Crystal record: Ga2Al4P3As3 (Pmm2)

The starting structure is that of AlAs (F-43m), with 1/3 of the Al replaced by Ga and 1/2 of the As replaced by P in one ordered arrangement.

Method
r2SCAN: meta-GGA DFT (our DFT code), gave the structure
HSE06: hybrid DFT (VASP), at the r2SCAN geometry
PBEsol: plane-wave DFT (our DFT code), relaxed for itself

Computing times, on virtual CPUs of a shared AMD EPYC server
Method | k-points | One run
r2SCAN (our DFT code) | 6×6×2 | 82 s on 1 CPU
r2SCAN (VASP) | 6×6×2 | not given
PBEsol (our DFT code) | 6×6×2 | 37 s on 1 CPU
revTPSS (VASP) | 6×6×2 | not given
TASK (VASP) | 6×6×2 | not given
DD-RSH-CAM (VASP) | 3×3×1 | not given
HSE06 (VASP) | 8×8×2 | not given
One run is the wall time to compute the 12-atom cell from scratch, at fixed geometry with those k-points, plus any analysis of its bands, orbitals and charges, which differs between methods. HSE06 (VASP) takes its exact exchange from every second k-point along each axis. One run of DD-RSH-CAM (VASP) leaves out the run for its permittivity.

The formation energy's elemental references include orthorhombic P.

Structure
The crystal is orthorhombic, Pmm2 (No. 25), with a = 3.944 Å, b = 3.944 Å, c = 16.684 Å. Its sites are Al 1a (0, 0, 0.9953), 1a (0, 0, 0.6623), 1d (1/2, 1/2, 0.5009), 1a (0, 0, 0.3396); P 1b (0, 1/2, 0.9151), 1b (0, 1/2, 0.5816), 1c (1/2, 0, 0.4203); Ga 1d (1/2, 1/2, 0.8344), 1d (1/2, 1/2, 0.1674); As 1c (1/2, 0, 0.7482), 1b (0, 1/2, 0.2536), 1c (1/2, 0, 0.0813).

Properties
Property | r2SCAN | HSE06 | PBEsol
Band gap (eV) | 1.67 | 2.04 | 1.22
Formation energy (eV/atom) | −0.619 | n/a | −0.453
Volume per atom (Å³) | 21.63 | n/a | 21.54
Bulk modulus (GPa) | n/a | n/a | 79

In r2SCAN the gap is nearly direct; the valence edge is mainly As p and P p.

Stability
At 0 K, PBEsol finds no imaginary vibration at the zone centre.